Relaxed structures: CaO

In CaO, a fraction x of the Ca atoms was replaced by Mg. Every composition used one cell of 8 atoms with 4 of these sites, and the atoms and the lattice relaxed.

CaO (Fm-3m), relaxed in PBE+D3 (CP2K):
{"group": "Fm-3m", "cell": {"a": 4.816}, "sites": [["Ca", "4a", 0, 0, 0], ["O", "4b", 0, 0, 0.5]]}

Ca3MgO4 (Pm-3m), unstable to distortion according to a learned potential, relaxed in PBEsol (Quantum ESPRESSO):
{"group": "Pm-3m", "cell": {"a": 4.666}, "sites": [["Ca", "3c", 0, 0.5, 0.5], ["Mg", "1a", 0, 0, 0], ["O", "1b", 0.5, 0.5, 0.5], ["O", "3d", 0, 0, 0.5]]}

Ca3MgO4 (Pm-3m), unstable to distortion according to a learned potential, relaxed in PBE+D3 (CP2K):
{"group": "Pm-3m", "cell": {"a": 4.714}, "sites": [["Ca", "3c", 0, 0.5, 0.5], ["Mg", "1a", 0, 0, 0], ["O", "1b", 0.5, 0.5, 0.5], ["O", "3d", 0, 0, 0.5]]}

CaMgO2 (P4/mmm), relaxed in PBEsol (Quantum ESPRESSO):
{"group": "P4/mmm", "cell": {"a": 3.216, "c": 4.542}, "sites": [["Ca", "1d", 0.5, 0.5, 0.5], ["Mg", "1a", 0, 0, 0], ["O", "1b", 0, 0, 0.5], ["O", "1c", 0.5, 0.5, 0]]}

CaMgO2 (P4/mmm), relaxed in PBE+D3 (CP2K):
{"group": "P4/mmm", "cell": {"a": 3.247, "c": 4.588}, "sites": [["Ca", "1d", 0.5, 0.5, 0.5], ["Mg", "1a", 0, 0, 0], ["O", "1b", 0, 0, 0.5], ["O", "1c", 0.5, 0.5, 0]]}

CaMg3O4 (Pm-3m), relaxed in PBEsol (Quantum ESPRESSO):
{"group": "Pm-3m", "cell": {"a": 4.401}, "sites": [["Ca", "1b", 0.5, 0.5, 0.5], ["Mg", "3d", 0, 0, 0.5], ["O", "1a", 0, 0, 0], ["O", "3c", 0, 0.5, 0.5]]}

CaMg3O4 (Pm-3m), relaxed in r2SCAN (VASP):
{"group": "Pm-3m", "cell": {"a": 4.399}, "sites": [["Ca", "1b", 0.5, 0.5, 0.5], ["Mg", "3d", 0, 0, 0.5], ["O", "1a", 0, 0, 0], ["O", "3c", 0, 0.5, 0.5]]}

CaMg3O4 (Pm-3m), relaxed in PBE+D3 (CP2K):
{"group": "Pm-3m", "cell": {"a": 4.443}, "sites": [["Ca", "1b", 0.5, 0.5, 0.5], ["Mg", "3d", 0, 0, 0.5], ["O", "1a", 0, 0, 0], ["O", "3c", 0, 0.5, 0.5]]}

MgO (Fm-3m), relaxed in PBE+D3 (CP2K):
{"group": "Fm-3m", "cell": {"a": 4.256}, "sites": [["Mg", "4a", 0, 0, 0], ["O", "4b", 0, 0, 0.5]]}
